Relaxed structures: InLiO

One point defect at a time was put into InLiO: O vacancy; In-on-Li antisite; In vacancy. The perfect cell has 24 atoms. Its lattice was held, and the atoms relaxed.

A neutral O vacancy in InLiO (P4/mmm), 24-atom cell, relaxed in PBEsol (VASP):
{"group": "I4/mmm", "cell": {"a": 8.432, "c": 8.919}, "sites": [["In", "4d", 0, 0.5, 0.25], ["In", "4e", 0, 0, 0.2597], ["In", "8f", 0.25, 0.25, 0.25], ["Li", "8i", 0, 0.2736, 0], ["Li", "8j", 0, 0.2577, 0.5], ["O", "2b", 0, 0, 0.5], ["O", "4c", 0, 0.5, 0], ["O", "8h", 0.238, 0.238, 0]]}

A neutral In-on-Li antisite in InLiO (P4/mmm), 24-atom cell, relaxed in PBEsol (VASP):
{"group": "I4/mmm", "cell": {"a": 8.432, "c": 8.919}, "sites": [["In", "2a", 0, 0, 0], ["In", "16n", 0, 0.2547, 0.2568], ["Li", "2b", 0, 0, 0.5], ["Li", "4c", 0, 0.5, 0], ["Li", "8h", 0.243, 0.243, 0.5], ["O", "8i", 0, 0.2525, 0], ["O", "8j", 0, 0.2501, 0.5]]}
